Computed properties of Sc8In2AlGa (Imm2)

Sc8In2AlGa was modelled from Sc4InAl (P-6m2) by replacing 50% of the Al by Ga in an ordered pattern.

r2SCAN: meta-GGA DFT (our DFT code), gave the structure
HSE06: hybrid DFT (our DFT code), relaxed for itself
PBEsol: plane-wave DFT (our DFT code), relaxed for itself
PET-MAD-S 1.6: machine-learned potential, relaxed for itself

Computing times, on virtual CPUs of a shared AMD EPYC server
Method | k-points | One run
r2SCAN (our DFT code) | 6×6×6 | 2.3 min on 1 CPU
PBEsol (our DFT code) | 6×6×6 | 82 s on 1 CPU
LAK (VASP) | 6×6×6 | not given
MS-PBEl (VASP) | 6×6×6 | not given
HSE06 (our DFT code) | 6×6×6 | 1.8 min on 8 CPUs
PET-MAD-S 1.6 | n/a | under 1 s on 1 CPU
One run is the wall time to compute the 12-atom cell from scratch, at fixed geometry with those k-points, plus any analysis of its bands, orbitals and charges, which differs between methods.

HSE06 tends to make a metal's bands too wide and its moments too large, so a GGA is often nearer to measurement. The density of states is a broadened average over interpolated bands, and can be 20% or more from the value at the Fermi level itself.

The crystal is orthorhombic (Imm2). Its primitive cell in POSCAR format:
Sc8In2AlGa
1.0
0 4.2871 2.4752
6.2242 -4.281 2.4645
6.2242 -0.0062 -4.9397
Ga Al Sc In
1 1 8 2
Direct
0 0.3367 0.6633
0.5 0.8319 0.1681
0 0.0082 0.9918
0.5 0.4931 0.5069
0.2435 0.5766 0.9105
0.7565 0.0895 0.4234
0.6243 0.2829 0.9656
0.1206 0.7944 0.4467
0.8794 0.5533 0.2056
0.3757 0.0344 0.7171
0.251 0.2505 0.2514
0.749 0.7486 0.7495

At 0 K, r2SCAN finds no imaginary vibration at the zone centre.

Property | r2SCAN | HSE06 | PBEsol | PET-MAD-S 1.6
Formation energy (eV/atom) | −0.470 | −0.454 | −0.422 | −0.461
Volume per atom (Å³) | 21.95 | 22.06 | 21.29 | 21.98
Bulk modulus (GPa) | n/a | 74 | 74 | 67
Density of states within 0.4 eV of E_F (states/eV per atom) | 1.07 | 0.85 | 1.15 | n/a
Shear modulus (GPa) | n/a | 44 | 43 | 40
Debye temperature from elasticity (K) | n/a | 376 | 372 | 358

It has no band gap in r2SCAN, and the states at the Fermi level are mainly Sc d. It has none in HSE06 either.